Relaxed structures: CaAs2

In CaAs2, a fraction x of the As atoms was replaced by P. Every composition used one cell of 12 atoms with 8 of these sites, and the atoms and the lattice relaxed.

CaAs2 (P21/m), relaxed in r2SCAN (our DFT code):
{"group": "P2_1/m", "cell": {"a": 4.428, "b": 3.755, "c": 8.428, "beta": 98.6}, "sites": [["As", "2e", 0.3236, 0.25, 0.5196], ["As", "2e", 0.4286, 0.75, 0.9009], ["Ca", "2e", 0.1166, 0.75, 0.2231]]}

CaAs2 (P21/m), relaxed in vdW-DF2 (VASP):
{"group": "P2_1/m", "cell": {"a": 4.54, "b": 3.916, "c": 8.705, "beta": 98.71}, "sites": [["As", "2e", 0.3205, 0.25, 0.5204], ["As", "2e", 0.424, 0.75, 0.8988], ["Ca", "2e", 0.1233, 0.75, 0.2227]]}

CaAs2 (P21/m), relaxed in HISS (our DFT code):
{"group": "P2_1/m", "cell": {"a": 4.452, "b": 3.708, "c": 8.479, "beta": 97.97}, "sites": [["As", "2e", 0.3251, 0.25, 0.5189], ["As", "2e", 0.4285, 0.75, 0.9035], ["Ca", "2e", 0.1199, 0.75, 0.2275]]}

CaAs2 (P21/m), relaxed in optB88-vdW (CP2K):
{"group": "P2_1/m", "cell": {"a": 4.426, "b": 3.836, "c": 8.429, "beta": 99.51}, "sites": [["As", "2e", 0.3185, 0.25, 0.5203], ["As", "2e", 0.43, 0.75, 0.8959], ["Ca", "2e", 0.1127, 0.75, 0.219]]}

Ca4As7P (Cm), relaxed in PBEsol (our DFT code):
{"group": "Cm", "cell": {"a": 8.61, "b": 7.498, "c": 8.54, "beta": 109.52}, "sites": [["As", "2a", 0.0229, 0, 0.4788], ["As", "2a", 0.0241, 0.5, 0.4811], ["As", "2a", 0.3534, 0, 0.8928], ["As", "4b", 0.2263, 0.2495, 0.52], ["As", "4b", 0.3948, 0.2561, 0.1005], ["Ca", "2a", 0.1788, 0.5, 0.215], ["Ca", "2a", 0.1828, 0, 0.2136], ["Ca", "4b", 0.0692, 0.2501, 0.7867], ["P", "2a", 0.3574, 0.5, 0.9043]]}

Ca4As7P (Cm), relaxed in optB88-vdW (CP2K):
{"group": "Cm", "cell": {"a": 8.793, "b": 7.612, "c": 8.834, "beta": 109.98}, "sites": [["As", "2a", 0.0227, 0, 0.4789], ["As", "2a", 0.0235, 0.5, 0.4807], ["As", "2a", 0.3582, 0, 0.894], ["As", "4b", 0.2264, 0.2495, 0.52], ["As", "4b", 0.3904, 0.2566, 0.0996], ["Ca", "2a", 0.1752, 0.5, 0.2194], ["Ca", "2a", 0.1789, 0, 0.2176], ["Ca", "4b", 0.0731, 0.2505, 0.7829], ["P", "2a", 0.3618, 0.5, 0.9042]]}

CaAsP (Pm), relaxed in r2SCAN (our DFT code) (doubtful: the cells may differ in a second way, such as a distortion that only some of them made, so their differences needn't come from the stated change):
{"group": "Pm", "cell": {"a": 4.375, "b": 3.629, "c": 8.506, "beta": 104.42}, "sites": [["As", "1b", 0.4991, 0.5, 0.9086], ["As", "1b", 0.662, 0.5, 0.4807], ["Ca", "1a", 0.9501, 0, 0.7707], ["Ca", "1b", 0.0517, 0.5, 0.2249], ["P", "1a", 0.3344, 0, 0.5195], ["P", "1a", 0.5026, 0, 0.0956]]}

CaAsP (Pm), relaxed in PBEsol (our DFT code) (doubtful: the cells may differ in a second way, such as a distortion that only some of them made, so their differences needn't come from the stated change):
{"group": "Pm", "cell": {"a": 4.276, "b": 3.648, "c": 8.191, "beta": 103.2}, "sites": [["As", "1b", 0.4853, 0.5, 0.9037], ["As", "1b", 0.6677, 0.5, 0.4798], ["Ca", "1a", 0.9379, 0, 0.7781], ["Ca", "1b", 0.0633, 0.5, 0.217], ["P", "1a", 0.3298, 0, 0.5207], ["P", "1a", 0.516, 0, 0.1006]]}

CaAsP (Pm), relaxed in vdW-DF2 (VASP) (doubtful: the cells may differ in a second way, such as a distortion that only some of them made, so their differences needn't come from the stated change):
{"group": "Pm", "cell": {"a": 4.486, "b": 3.751, "c": 8.778, "beta": 104.52}, "sites": [["As", "1a", 0.4078, 0, 0.9075], ["As", "1a", 0.8184, 0, 0.4812], ["Ca", "1a", 0.1753, 0, 0.2258], ["Ca", "1b", 0.816, 0.5, 0.7679], ["P", "1b", 0.1883, 0.5, 0.5196], ["P", "1b", 0.5942, 0.5, 0.0979]]}

CaAsP (Pm), relaxed in HISS (our DFT code) (doubtful: the cells may differ in a second way, such as a distortion that only some of them made, so their differences needn't come from the stated change):
{"group": "Pm", "cell": {"a": 4.402, "b": 3.566, "c": 8.598, "beta": 104.34}, "sites": [["As", "1b", 0.5007, 0.5, 0.9109], ["As", "1b", 0.6606, 0.5, 0.4817], ["Ca", "1a", 0.9509, 0, 0.7648], ["Ca", "1b", 0.0513, 0.5, 0.2302], ["P", "1a", 0.3332, 0, 0.5174], ["P", "1a", 0.5033, 0, 0.095]]}

CaAsP (Pm), relaxed in optB88-vdW (CP2K) (doubtful: the cells may differ in a second way, such as a distortion that only some of them made, so their differences needn't come from the stated change):
{"group": "Pm", "cell": {"a": 4.371, "b": 3.691, "c": 8.501, "beta": 104.44}, "sites": [["As", "1b", 0.4956, 0.5, 0.9046], ["As", "1b", 0.6663, 0.5, 0.4804], ["Ca", "1a", 0.9478, 0, 0.7724], ["Ca", "1b", 0.0547, 0.5, 0.2221], ["P", "1a", 0.329, 0, 0.5206], ["P", "1a", 0.5066, 0, 0.0998]]}

Ca4AsP7 (Cm), relaxed in PBEsol (our DFT code) (doubtful: the cells may differ in a second way, such as a distortion that only some of them made, so their differences needn't come from the stated change):
{"group": "Cm", "cell": {"a": 8.033, "b": 7.371, "c": 8.364, "beta": 107.05}, "sites": [["As", "2a", 0.0227, 0.5, 0.486], ["Ca", "2a", 0.1866, 0, 0.2118], ["Ca", "2a", 0.1958, 0.5, 0.2194], ["Ca", "4b", 0.0583, 0.2479, 0.7837], ["P", "2a", 0.037, 0, 0.4868], ["P", "2a", 0.3474, 0.5, 0.9202], ["P", "2a", 0.3498, 0, 0.9203], ["P", "4b", 0.221, 0.2408, 0.5143], ["P", "4b", 0.4009, 0.2493, 0.0797]]}

Ca4AsP7 (Cm), relaxed in optB88-vdW (CP2K) (doubtful: the cells may differ in a second way, such as a distortion that only some of them made, so their differences needn't come from the stated change):
{"group": "Cm", "cell": {"a": 8.2, "b": 7.495, "c": 8.533, "beta": 106.96}, "sites": [["As", "2a", 0.0236, 0.5, 0.4841], ["Ca", "2a", 0.1878, 0, 0.214], ["Ca", "2a", 0.199, 0.5, 0.2226], ["Ca", "4b", 0.0558, 0.2478, 0.7807], ["P", "2a", 0.0378, 0, 0.4859], ["P", "2a", 0.3468, 0.5, 0.9199], ["P", "2a", 0.3489, 0, 0.9202], ["P", "4b", 0.2207, 0.2405, 0.5158], ["P", "4b", 0.4015, 0.2491, 0.0801]]}

CaP2 (P21/m), relaxed in r2SCAN (our DFT code) (doubtful: the cells may differ in a second way, such as a distortion that only some of them made, so their differences needn't come from the stated change):
{"group": "P2_1/m", "cell": {"a": 4.299, "b": 3.489, "c": 8.406, "beta": 103.9}, "sites": [["Ca", "2e", 0.0455, 0.75, 0.2295], ["P", "2e", 0.3447, 0.25, 0.5187], ["P", "2e", 0.4946, 0.25, 0.0859]]}

CaP2 (P21/m), relaxed in vdW-DF2 (VASP) (doubtful: the cells may differ in a second way, such as a distortion that only some of them made, so their differences needn't come from the stated change):
{"group": "P2_1/m", "cell": {"a": 4.411, "b": 3.563, "c": 8.682, "beta": 104.5}, "sites": [["Ca", "2e", 0.0425, 0.75, 0.233], ["P", "2e", 0.3443, 0.25, 0.5179], ["P", "2e", 0.4937, 0.25, 0.0867]]}

CaP2 (P21/m), relaxed in HISS (our DFT code) (doubtful: the cells may differ in a second way, such as a distortion that only some of them made, so their differences needn't come from the stated change):
{"group": "P2_1/m", "cell": {"a": 4.337, "b": 3.413, "c": 8.529, "beta": 103.8}, "sites": [["Ca", "2e", 0.0468, 0.75, 0.2362], ["P", "2e", 0.3438, 0.25, 0.5168], ["P", "2e", 0.4974, 0.25, 0.0863]]}

CaP2 (P21/m), relaxed in optB88-vdW (CP2K) (doubtful: the cells may differ in a second way, such as a distortion that only some of them made, so their differences needn't come from the stated change):
{"group": "P2_1/m", "cell": {"a": 4.3, "b": 3.516, "c": 8.429, "beta": 104.15}, "sites": [["Ca", "2e", 0.0455, 0.75, 0.2298], ["P", "2e", 0.3405, 0.25, 0.519], ["P", "2e", 0.4959, 0.25, 0.0893]]}
